Crystal record: K2MgMnF6 (P4/mmm)

The starting structure is that of K2MgCuF6 (P4/mmm), with Cu replaced by Mn.

VASP relaxed the atoms and the lattice in PBE+U, with PBE PAW potentials (F, Mg, K_sv, Mn_pv), a 520 eV cutoff, Gaussian smearing of 0.05 eV, U = 3.9 eV on Mn d and 4×4×3 k-points along the computed cell's own vectors. r2SCAN was run once at that geometry, with no U, from the same starting spins. The spins are collinear and spin–orbit coupling is left out, so no moment has an orbital part. An atom's moment is the part within a sphere round it, so the atoms' moments needn't add up to the cell's. In a test, such moments on V to Ni lay typically 0.2 to 0.4 μB from measured ordered moments. In a test, a search of spin orders like the one below ended with antiparallel spins for three in four known antiferromagnets, and with parallel ones for seven in eight ferromagnets.

Computing times, on virtual CPUs of a shared Intel Xeon server
Method | k-points | Work | Runs | Total CPU time
PBE+U (VASP) | 4×4×3 | 1 cell of 20 atoms, relaxed | 8 | 98 min
r2SCAN (VASP) | 4×4×3 | 1 cell of 20 atoms, fixed geometry | 1 | 36 min
A total includes any relaxation, mostly from another method's geometry, and further runs for band edges, spin states, other properties or references, whose cells and meshes can differ.

The PBE+U formation energy is against the pure elements, each relaxed by the same method but with no U on Mn. It includes the fitted corrections of Wang et al. (2021) that the Materials Project uses: −0.462 eV for each F and −1.668 eV for each Mn. In a test on known compounds, such values lay typically 0.05 eV per atom from measured enthalpies, and over 0.18 in one case of ten. It doesn't show whether the crystal is stable against other compounds.

The crystal is tetragonal (P4/mmm). Its 20-atom cell in fractional coordinates:
a, b, c = 5.887, 5.887, 8.307 Å; α, β, γ = 90°, 90°, 90°
F 0 0 0.7385
F 0 0 0.2615
F 0.75 0.25 0
F 0.75 0.25 0.5
F 0.75 0.75 0
F 0.75 0.75 0.5
F 0.5 0.5 0.7385
F 0.5 0.5 0.2615
F 0.25 0.75 0
F 0.25 0.75 0.5
F 0.25 0.25 0
F 0.25 0.25 0.5
Mg 0 0 0.5
Mg 0.5 0.5 0.5
K 0.5 0 0.7428
K 0.5 0 0.2572
K 0 0.5 0.7428
K 0 0.5 0.2572
Mn 0 0 0
Mn 0.5 0.5 0

Spin moments in μB, in the same order of atoms:
PBE+U: 0.02 0.02 0.00 0.00 0.00 0.00 −0.02 −0.02 0.00 0.00 0.00 0.00 0.00 0.00 0.00 0.00 0.00 0.00 4.65 −4.65
r2SCAN: 0.03 0.03 0.00 0.00 0.00 0.00 −0.03 −0.03 0.00 0.00 0.00 0.00 0.00 0.00 0.00 0.00 0.00 0.00 4.59 −4.59

Property | Method and value
Net spin moment of the 20-atom cell | PBE+U gives 0.00 μB, r2SCAN gives 0.00 μB
Formation energy | PBE+U gives −3.296 eV/atom
Volume | PBE+U gives 14.40 Å³ per atom

In PBE+U the state given has antiparallel spins that cancel, and a gap at the computed k-points. Its spins started with sizes of 5 μB on Mn. The cell was doubled to hold this order. The crystal was first relaxed from a start with parallel spins, and two other patterns of signs were then tried at that geometry. The lower lay 18 meV per atom of Mn below the first state, so it was relaxed in its turn and is the one given. The first had parallel spins, with a net moment of 10.00 μB for this cell. An order that wasn't tried may lie lower. The relaxation kept the symmetry of the atoms and their starting spins. Any distortions of under 0.02 Å were then averaged out.